Relaxed structures: Cu2InAlO4

The amount of Pd in Cu2InAlO4 was varied, by putting it in place of one Cu atom in cells of 32 and 16 atoms. In each cell the atoms and the lattice relaxed.

Cu2InAlO4 (C2/m), relaxed in PBE (VASP):
{"group": "C2/m", "cell": {"a": 11.65, "b": 3.097, "c": 5.49, "beta": 98.23}, "sites": [["Al", "2b", 0, 0.5, 0], ["Cu", "4i", 0.2481, 0, 0.2132], ["In", "2c", 0, 0, 0.5], ["O", "4i", 0.0865, 0, 0.1675], ["O", "4i", 0.0895, 0.5, 0.7313]]}

Pd substituting for Cu in Cu2InAlO4 (C2/m), 12.5% Pd, spin-polarized, relaxed in PBE (VASP):
32
Lattice="-5.8775 -4.6379 -0.0868 -5.0204 1.5432 -5.5004 0.8528 -6.1811 -5.4144" pbc="T T T"
O -9.182 -9.263 -10.086
Cu -7.298 -6.243 -9.884
O -5.449 -6.181 -9.487
In -10.394 -6.184 -8.286
In -4.643 -7.723 -8.217
In -4.592 -4.64 -8.207
O -9.578 -4.602 -7.03
O -3.754 -6.197 -6.942
O -3.702 -3.118 -6.936
Cu -7.756 -7.728 -6.673
Cu -7.728 -4.516 -6.719
Cu -1.902 -6.3 -6.619
O -5.927 -7.704 -6.401
O -5.88 -4.623 -6.421
O -5.759 -1.545 -6.408
Al -5.077 -9.277 -5.501
Al -5.027 -6.181 -5.5
Al -4.987 -3.091 -5.49
Al -4.987 -0.001 -5.498
O -4.147 -7.739 -4.593
O -4.151 -4.641 -4.562
Cu -8.164 -3.021 -4.479
O -4.119 -1.549 -4.536
Cu -2.307 -4.6 -4.215
Cu -2.286 -1.601 -4.21
O -6.301 -6.203 -4.052
O -6.319 -3.085 -4.095
O -0.439 -4.626 -3.951
In -5.511 -4.643 -2.803
O -4.742 -3.095 -1.551
Pd -2.728 -3.091 -1.269
O -0.91 -0.038 -0.91

Pd substituting for Cu in Cu2InAlO4 (C2/m), 25% Pd, spin-polarized, relaxed in PBE (VASP):
16
Lattice="-5.9274 1.5342 -0.0993 0.0072 6.1641 0.0021 0.8467 -3.0829 -5.4089" pbc="T T T"
Al -5.058 -0.005 -5.498
Al 0.844 1.543 -5.402
O -4.194 1.538 -4.585
O -4.167 4.611 -4.546
Cu -2.307 -1.567 -4.32
Cu -2.319 1.559 -4.345
O -0.446 -1.537 -3.975
O -0.456 1.537 -3.981
In 0.422 0.007 -2.707
In 0.402 3.071 -2.707
O -4.741 6.142 -1.552
O -4.609 3.084 -1.538
Cu -2.75 3.061 -1.21
Pd -2.757 6.176 -1.203
O -0.785 0.028 -0.877
O -0.894 3.059 -0.913
